Relaxed structures: In3Te2S

In In3Te2S, every In atom was replaced by Al, Ga or Hg. Each began in the structure of In3Te2S, and the atoms and the lattice relaxed within its symmetry.

In3Te2S (P-3m1), unstable to distortion according to a learned potential, relaxed in r2SCAN (VASP):
{"group": "P-3m1", "cell": {"a": 4.273, "c": 10.502}, "sites": [["In", "1a", 0, 0, 0], ["In", "2d", "1/3", "2/3", 0.3569], ["S", "1b", 0, 0, 0.5], ["Te", "2d", "1/3", "2/3", 0.8318]]}

In3Te2S (P-3m1), unstable to distortion according to a learned potential, relaxed in PBEsol (VASP):
{"group": "P-3m1", "cell": {"a": 4.224, "c": 10.356}, "sites": [["In", "1a", 0, 0, 0], ["In", "2d", "1/3", "2/3", 0.3573], ["S", "1b", 0, 0, 0.5], ["Te", "2d", "1/3", "2/3", 0.8278]]}

Al3Te2S (P-3m1), unstable to distortion according to a learned potential, relaxed in PBEsol (VASP):
{"group": "P-3m1", "cell": {"a": 3.995, "c": 9.369}, "sites": [["Al", "1a", 0, 0, 0], ["Al", "2d", "1/3", "2/3", 0.3656], ["S", "1b", 0, 0, 0.5], ["Te", "2d", "1/3", "2/3", 0.821]]}

Ga3Te2S (P-3m1), unstable to distortion according to a learned potential, relaxed in PBEsol (VASP):
{"group": "P-3m1", "cell": {"a": 3.963, "c": 9.716}, "sites": [["Ga", "1a", 0, 0, 0], ["Ga", "2d", "1/3", "2/3", 0.3572], ["S", "1b", 0, 0, 0.5], ["Te", "2d", "1/3", "2/3", 0.8252]]}

Hg3Te2S (P-3m1), unstable to distortion according to a learned potential, relaxed in r2SCAN (VASP):
{"group": "P-3m1", "cell": {"a": 4.171, "c": 10.307}, "sites": [["Hg", "1a", 0, 0, 0], ["Hg", "2d", "1/3", "2/3", 0.3544], ["S", "1b", 0, 0, 0.5], ["Te", "2d", "1/3", "2/3", 0.8247]]}

Hg3Te2S (P-3m1), held on the lattice of In3Te2S, relaxed in r2SCAN (VASP):
{"group": "P-3m1", "cell": {"a": 4.273, "c": 10.505}, "sites": [["Hg", "1a", 0, 0, 0], ["Hg", "2d", "1/3", "2/3", 0.3543], ["S", "1b", 0, 0, 0.5], ["Te", "2d", "1/3", "2/3", 0.8252]]}

Hg3Te2S (P-3m1), held on the lattice of In3Te2S, relaxed in PBEsol (VASP):
{"group": "P-3m1", "cell": {"a": 4.224, "c": 10.357}, "sites": [["Hg", "1a", 0, 0, 0], ["Hg", "2d", "1/3", "2/3", 0.3545], ["S", "1b", 0, 0, 0.5], ["Te", "2d", "1/3", "2/3", 0.8255]]}
